Relaxed structures: Ti4Si2CN

In Ti4Si2CN, every Ti atom was replaced by Zr, Mo or Hf. Each began in the structure of Ti4Si2CN, and the atoms and the lattice relaxed within its symmetry.

Ti4Si2CN (P-3m1), relaxed in optB86b-vdW (VASP):
{"group": "P-3m1", "cell": {"a": 3.01, "c": 12.791}, "sites": [["C", "1a", 0, 0, 0], ["N", "1b", 0, 0, 0.5], ["Si", "2d", "1/3", "2/3", 0.7489], ["Ti", "2d", "1/3", "2/3", 0.0927], ["Ti", "2d", "1/3", "2/3", 0.409]]}

Ti4Si2CN (P-3m1), relaxed in r2SCAN+SOC (our DFT code):
{"group": "P-3m1", "cell": {"a": 3.011, "c": 12.791}, "sites": [["C", "1a", 0, 0, 0], ["N", "1b", 0, 0, 0.5], ["Si", "2d", "1/3", "2/3", 0.7488], ["Ti", "2d", "1/3", "2/3", 0.0926], ["Ti", "2d", "1/3", "2/3", 0.4089]]}

Ti4Si2CN (P-3m1), relaxed in r2SCAN-L (VASP):
{"group": "P-3m1", "cell": {"a": 3.021, "c": 12.749}, "sites": [["C", "1a", 0, 0, 0], ["N", "1b", 0, 0, 0.5], ["Si", "2d", "1/3", "2/3", 0.7489], ["Ti", "2d", "1/3", "2/3", 0.0931], ["Ti", "2d", "1/3", "2/3", 0.4084]]}

Zr4Si2CN (P-3m1), relaxed in optB86b-vdW (VASP):
{"group": "P-3m1", "cell": {"a": 3.279, "c": 13.513}, "sites": [["C", "1a", 0, 0, 0], ["N", "1b", 0, 0, 0.5], ["Si", "2d", "1/3", "2/3", 0.7485], ["Zr", "2d", "1/3", "2/3", 0.0962], ["Zr", "2d", "1/3", "2/3", 0.4064]]}

Zr4Si2CN (P-3m1), relaxed in r2SCAN+SOC (our DFT code):
{"group": "P-3m1", "cell": {"a": 3.294, "c": 13.489}, "sites": [["C", "1a", 0, 0, 0], ["N", "1b", 0, 0, 0.5], ["Si", "2d", "1/3", "2/3", 0.7483], ["Zr", "2d", "1/3", "2/3", 0.0964], ["Zr", "2d", "1/3", "2/3", 0.4061]]}

Zr4Si2CN (P-3m1), relaxed in r2SCAN-L (VASP):
{"group": "P-3m1", "cell": {"a": 3.304, "c": 13.423}, "sites": [["C", "1a", 0, 0, 0], ["N", "1b", 0, 0, 0.5], ["Si", "2d", "1/3", "2/3", 0.7483], ["Zr", "2d", "1/3", "2/3", 0.0969], ["Zr", "2d", "1/3", "2/3", 0.4056]]}

Mo4Si2CN (P-3m1), relaxed in optB86b-vdW (VASP):
{"group": "P-3m1", "cell": {"a": 3.047, "c": 12.565}, "sites": [["C", "1a", 0, 0, 0], ["Mo", "2d", "1/3", "2/3", 0.0942], ["Mo", "2d", "1/3", "2/3", 0.4032], ["N", "1b", 0, 0, 0.5], ["Si", "2d", "1/3", "2/3", 0.7501]]}

Mo4Si2CN (P-3m1), relaxed in r2SCAN+SOC (our DFT code):
{"group": "P-3m1", "cell": {"a": 3.039, "c": 12.575}, "sites": [["C", "1a", 0, 0, 0], ["Mo", "2d", "1/3", "2/3", 0.0946], ["Mo", "2d", "1/3", "2/3", 0.4001], ["N", "1b", 0, 0, 0.5], ["Si", "2d", "1/3", "2/3", 0.7506]]}

Mo4Si2CN (P-3m1), relaxed in r2SCAN-L (VASP):
{"group": "P-3m1", "cell": {"a": 3.058, "c": 12.544}, "sites": [["C", "1a", 0, 0, 0], ["Mo", "2d", "1/3", "2/3", 0.0953], ["Mo", "2d", "1/3", "2/3", 0.3992], ["N", "1b", 0, 0, 0.5], ["Si", "2d", "1/3", "2/3", 0.7507]]}

Hf4Si2CN (P-3m1), relaxed in r2SCAN+SOC (our DFT code):
{"group": "P-3m1", "cell": {"a": 3.236, "c": 13.294}, "sites": [["C", "1a", 0, 0, 0], ["Hf", "2d", "1/3", "2/3", 0.0963], ["Hf", "2d", "1/3", "2/3", 0.4051], ["N", "1b", 0, 0, 0.5], ["Si", "2d", "1/3", "2/3", 0.7487]]}

Hf4Si2CN (P-3m1), relaxed in r2SCAN-L (VASP):
{"group": "P-3m1", "cell": {"a": 3.247, "c": 13.246}, "sites": [["C", "1a", 0, 0, 0], ["Hf", "2d", "1/3", "2/3", 0.0967], ["Hf", "2d", "1/3", "2/3", 0.405], ["N", "1b", 0, 0, 0.5], ["Si", "2d", "1/3", "2/3", 0.7485]]}

Mo4Si2CN (P-3m1), held on the lattice of Ti4Si2CN, relaxed in r2SCAN (our DFT code):
{"group": "P-3m1", "cell": {"a": 3.011, "c": 12.79}, "sites": [["C", "1a", 0, 0, 0], ["Mo", "2d", "1/3", "2/3", 0.0948], ["Mo", "2d", "1/3", "2/3", 0.3993], ["N", "1b", 0, 0, 0.5], ["Si", "2d", "1/3", "2/3", 0.7509]]}

Mo4Si2CN (P-3m1), held on the lattice of Ti4Si2CN, relaxed in PBEsol (our DFT code):
{"group": "P-3m1", "cell": {"a": 2.986, "c": 12.748}, "sites": [["C", "1a", 0, 0, 0], ["Mo", "2d", "1/3", "2/3", 0.0945], ["Mo", "2d", "1/3", "2/3", 0.4026], ["N", "1b", 0, 0, 0.5], ["Si", "2d", "1/3", "2/3", 0.7503]]}

Mo4Si2CN (P-3m1), held on the lattice of Ti4Si2CN, relaxed in optB86b-vdW (VASP):
{"group": "P-3m1", "cell": {"a": 3.01, "c": 12.791}, "sites": [["C", "1a", 0, 0, 0], ["Mo", "2d", "1/3", "2/3", 0.0946], ["Mo", "2d", "1/3", "2/3", 0.4015], ["N", "1b", 0, 0, 0.5], ["Si", "2d", "1/3", "2/3", 0.7506]]}

Mo4Si2CN (P-3m1), held on the lattice of Ti4Si2CN, relaxed in r2SCAN+SOC (our DFT code):
{"group": "P-3m1", "cell": {"a": 3.011, "c": 12.791}, "sites": [["C", "1a", 0, 0, 0], ["Mo", "2d", "1/3", "2/3", 0.0948], ["Mo", "2d", "1/3", "2/3", 0.3993], ["N", "1b", 0, 0, 0.5], ["Si", "2d", "1/3", "2/3", 0.7509]]}

Mo4Si2CN (P-3m1), held on the lattice of Ti4Si2CN, relaxed in r2SCAN-L (VASP):
{"group": "P-3m1", "cell": {"a": 3.021, "c": 12.749}, "sites": [["C", "1a", 0, 0, 0], ["Mo", "2d", "1/3", "2/3", 0.0958], ["Mo", "2d", "1/3", "2/3", 0.3983], ["N", "1b", 0, 0, 0.5], ["Si", "2d", "1/3", "2/3", 0.751]]}
